Trigonal HgAlSF from first principles

This crystal was modelled from HgAlSCl (Cm) by replacing Cl by F.

How was it computed?
VASP relaxed the cell in HSE06+D3, with PBE PAW potentials (F, Al, S, Hg), a 520 eV cutoff, Gaussian smearing of 0.02 eV, 25% exact exchange screened at 0.2 1/Å, and energies, forces and stresses corrected to twice the k-points along each axis by r2SCAN's change. A copy was also relaxed with r2SCAN+D3(BJ) (our DFT code).

Computing times, on virtual CPUs of a shared AMD EPYC server
Method | k-points | One run
HSE06+D3 (VASP) | 5×5×2 | not given
r2SCAN+D3(BJ) (our DFT code) | 9×9×3 | 18 s on 1 CPU
r2SCAN (VASP) | 9×9×3 | not given
DD-RSH-CAM (VASP) | 5×5×2 | not given
RPA@r2SCAN (VASP) | n/a | not given
One run is the wall time to compute the 4-atom cell from scratch, at fixed geometry with those k-points, plus any analysis of its bands, orbitals and charges, which differs between methods. One run of DD-RSH-CAM (VASP) leaves out the run for its permittivity. Semilocal runs correct the energies, forces and stresses of HSE06+D3 (VASP) for a coarse k-mesh, and a single run's time leaves them out. The RPA's time for a cell covers about twenty starts of its program, on the primitive cell and several k-meshes, which count as one run.

Spin-orbit coupling is left out of the properties listed below, though the crystal holds Hg. The formation energy's elemental references include the S8 molecule. HSE06+D3 (VASP): In tests on layered crystals, this functional mostly had a layer's own lattice within 1%, but put the layers 2 to 3% too far apart. The HSE06+D3 k-mesh is coarse, which can put its gap about 0.05 eV off.

Where are the atoms?
{"space_group": "P3m1 (No. 156)", "abc_angstrom": [3.588, 3.588, 8.752], "angles": [90, 90, 120], "sites": [["Al", "1b", 0.3333, 0.6667, 0.4566], ["S", "1c", 0.6667, 0.3333, 0.3486], ["F", "1b", 0.3333, 0.6667, 0.6443], ["Hg", "1a", 0, 0, 0.9678]]}

What is known of its stability?
At 0 K, HSE06+D3 finds no imaginary vibration at the zone centre, though the machine-learned potential PET-MAD-S 1.6+D3(BJ) finds a vibration that is very soft or unstable. The RPA's numerical error is about 5 meV per atom in a crystal with a clear gap and 15 in one without, or at times three times that, so it doesn't resolve smaller differences. In RPA@r2SCAN (VASP), at the HSE06+D3 geometry, this crystal's formation energy from the elements is −1.663 eV/atom.

What does the calculation predict?
Property | Method and value
Band gap (eV) | HSE06+D3 gives 1.68, r2SCAN+D3(BJ) gives 1.51
Formation energy (eV/atom) | r2SCAN+D3(BJ) gives −1.619
Volume per atom (Å³) | HSE06+D3 gives 24.40, r2SCAN+D3(BJ) gives 23.19
Highest TO phonon at Γ (cm⁻¹) | HSE06+D3 gives 874, r2SCAN+D3(BJ) gives 860

In HSE06+D3 the gap is indirect. Local-orbital LDA in the program CP2K disagrees on the volume per atom, giving 21.27 Å³. The hybrid DD-RSH-CAM in the program VASP disagrees on the band gap, giving 2.11 eV.